Orthorhombic Eu2NdCo3Ga from first principles

The starting structure is that of Nd3Co3Ga (Cmcm), with the Nd on one of its sites replaced by Eu.

VASP relaxed the atoms and the lattice in PBE+U, with PBE PAW potentials (Co, Ga_d, Nd_3, Eu), a 520 eV cutoff, Gaussian smearing of 0.1 eV, U = 6 eV on Eu f and 7×7×2 k-points along the computed cell's own vectors. The spins are collinear and spin–orbit coupling is left out, so no moment has an orbital part. An atom's moment is the part within a sphere round it, so the atoms' moments needn't add up to the cell's. In a test, such moments on V to Ni lay typically 0.2 to 0.4 μB from measured ordered moments. In a test, a search of spin orders like the one below ended with antiparallel spins for three in four known antiferromagnets, and with parallel ones for seven in eight ferromagnets.

Computing times, on virtual CPUs of a shared Intel Xeon server
Method | k-points | Work | Runs | Total CPU time
PBE+U (VASP) | 7×7×2 | 1 cell of 14 atoms, relaxed | 5 | 95 h
A total includes any relaxation, mostly from another method's geometry, and further runs for band edges, spin states, other properties or references, whose cells and meshes can differ.

The 4f electrons of Nd are frozen in the core, as in Nd³⁺, so no computed moment includes theirs. By Hund's rules the free ion has 3.27 μB, from spin and orbit together, and a crystal's field can lower that. The PBE+U formation energy is against the pure elements, each relaxed by the same method, and has no fitted corrections. In a test on known compounds, such values lay typically 0.05 eV per atom from measured enthalpies, and over 0.18 in one case of ten. It doesn't show whether the crystal is stable against other compounds.

The crystal is orthorhombic, Cmcm (No. 63), with a = 4.245 Å, b = 11.080 Å, c = 12.935 Å. These and the sites are of the conventional cell, and the computed one has 14 atoms.

Element | Site | Position | Spin moment in PBE+U, without the 4f electrons of Nd (μB)
Co | 8f | 0, 0.0568, 0.5890 | −0.96
Co | 4c | 0, 0.1506, 3/4 | −1.03
Ga | 4b | 0, 1/2, 0 | 0.05
Nd | 4c | 0, 0.5125, 1/4 | 0.17
Eu | 8f | 0, 0.2282, 0.1068 | 6.79

Net spin moment of the 14-atom cell, without the 4f electrons of Nd: PBE+U gives 24.41 μB
Formation energy: PBE+U gives −0.086 eV/atom
Volume: PBE+U gives 21.73 Å³ per atom

In PBE+U the state given has antiparallel spins that don't cancel, and no gap or one of under 0.1 eV. Its spins started with sizes of 2.5 μB on Co and 7 μB on Eu. The crystal was first relaxed from a start with the spin of Eu opposed to those of the 3d metals, and two other patterns of signs were then tried at that geometry. The first state is the one given. The nearest other had antiparallel spins that cancel, and lay 11 meV per atom of Co or Eu above it. An order that wasn't tried may lie lower. The relaxation kept the symmetry of the atoms and their starting spins. Any distortions of under 0.02 Å were then averaged out.